Cubic NaUO3 from first principles

This crystal was derived from KUO3 (Pm-3m) by replacing K by Na.

Method
The geometry is from PBEsol (our DFT code, 420 eV cutoff) under symmetry constraints. Values from the hybrid HSE06 (our DFT code) follow a separate relaxation.

Computing times, on virtual CPUs of a shared AMD EPYC server
Method | k-points | One run
PBEsol (our DFT code) | 6×6×6 | 9.2 s on 1 CPU
r2SCAN (VASP) | 6×6×6 | not given
TM (VASP) | 6×6×6 | not given
r2SCANh (our DFT code) | 4×4×4 | 70 s on 1 CPU
HSE06 (our DFT code) | 4×4×4 | 62 s on 1 CPU
One run is the wall time to compute the 5-atom cell from scratch, at fixed geometry with those k-points, plus any analysis of its bands, orbitals and charges, which differs between methods. Semilocal runs correct the energies, forces and stresses of r2SCANh (our DFT code) and HSE06 (our DFT code) for a coarse k-mesh, and a single run's time leaves them out.

A machine-learned potential finds that this structure, once disturbed, distorts and gains at least 51 meV per atom. In compounds of U, Np and Pu the orbital moment opposes the spin and is usually the larger, so a spin moment doesn't compare with a measured moment. Spin-orbit coupling is strong in a 5f shell, and a method leaves it out unless its name or settings say otherwise. Spin-orbit coupling splits 5f bands by about 1 eV, so the gaps, masses and densities of states of a method without it are rough. PBEsol: Without a Hubbard U, the 5f levels lie too near the Fermi level, and PBEsol's volumes for magnetic 5f compounds are typically 4 to 5% below the measured ones. HSE06: A partly filled 5f shell can settle in one of several states, which need not be the lowest, nor the same in every cell. The HSE06 k-mesh is coarse, which can put its gap about 0.05 eV off. Bulk NaUO3 was computed with parallel spins. At its relaxed geometry under PBEsol, the lower of two antiparallel starts ends within 15 meV per magnetic atom, so the true order is left open.

Properties
Band gap (eV): PBEsol gives 0.26, HSE06 gives 3.43
Formation energy (eV/atom): PBEsol gives −2.761, HSE06 gives −3.071
Spin moment per atom (μB): PBEsol gives 0.20, HSE06 gives 0.20
Volume per atom (Å³): PBEsol gives 15.40, HSE06 gives 15.41

The PBEsol gap is so narrow that the bands may be crossed or inverted.

Experiment
A sample of this composition has been made, with a cell that fits Pnma (quoted by Orlat et al., 2025).

Stability
At 0 K, PBEsol finds it unstable, with imaginary vibration at the zone centre (down to 66i cm⁻¹).

Structure
The crystal is cubic (Pm-3m). Its primitive cell in fractional coordinates:
a, b, c = 4.254, 4.254, 4.254 Å; α, β, γ = 90°, 90°, 90°
O 0 0.5 0
O 0 0 0.5
O 0.5 0 0
Na 0.5 0.5 0.5
U 0 0 0